Hf2Nb2C3 (C2/m)

Hf2Nb2C3 was modelled from Ta2Nb2C3 (C2/m) by replacing Ta by W, then replacing W by Hf.

Method
Structure relaxed by r2SCAN in the program VASP. Relaxed separately: PBEsol (VASP) and the machine-learned potential PET-MAD-S 1.6.

Computing times, on virtual CPUs of a shared Intel Xeon server
Method | k-points | One run
r2SCAN (VASP) | 12×12×7 | not given
r2SCAN (GPAW) | 12×12×7 | 10 min on 8 CPUs
PBEsol (VASP) | 12×12×7 | not given
SCAN (VASP) | 12×12×7 | not given
PET-MAD-S 1.6 | n/a | under 1 s on 1 CPU
PBEsol+DMFT (w2dynamics) | 12×6×12 | not given
One run is the wall time to compute the 7-atom cell from scratch, at fixed geometry with those k-points, plus any analysis of its bands, orbitals and charges, which differs between methods. DMFT's k-points and times are for primitive cells, which can have fewer atoms, and one run covers its bands and all the iterations of its loop.

The formation energy's elemental references include diamond-cubic C. The density of states is a broadened average over interpolated bands, and can be 20% or more from the value at the Fermi level itself.

Structure
The crystal is monoclinic (C2/m). Its primitive cell in JSON:
{"lattice_angstrom": [[5.3978, -1.6172, -0.1289], [5.3978, 1.6172, -0.1289], [-1.1218, 0.0, 5.3926]], "species": ["C", "C", "C", "Nb", "Nb", "Hf", "Hf"], "fractional": [[0.0, 0.0, 0.0], [0.2501, 0.2501, 0.7493], [0.7499, 0.7499, 0.2507], [0.1383, 0.1383, 0.3579], [0.8617, 0.8617, 0.6421], [0.3788, 0.3788, 0.1327], [0.6212, 0.6212, 0.8673]]}

Properties
Method | Formation energy (eV/atom) | Volume per atom (Å³) | Bulk modulus (GPa) | Density of states at E_F (states/eV per atom)
r2SCAN | −0.927 | 13.38 | n/a | 0.30
PBEsol | −0.841 | 13.12 | n/a | 0.30
PET-MAD-S 1.6 | −0.897 | 13.34 | 194 | n/a

It has no band gap in r2SCAN, and the states at the Fermi level are mainly Nb d and Hf d. Dynamical mean-field theory (PBEsol+DMFT in w2dynamics; U = 3 eV and J = 0.48 eV on Nb d) describes the paramagnet at 600 K. Such results depend on U and J. The paramagnet is a Fermi liquid. It has a mass enhancement of 1.1 and no large unscreened d moment.

Stability
At 0 K, PET-MAD-S 1.6 finds no imaginary vibration in a supercell of 56 atoms.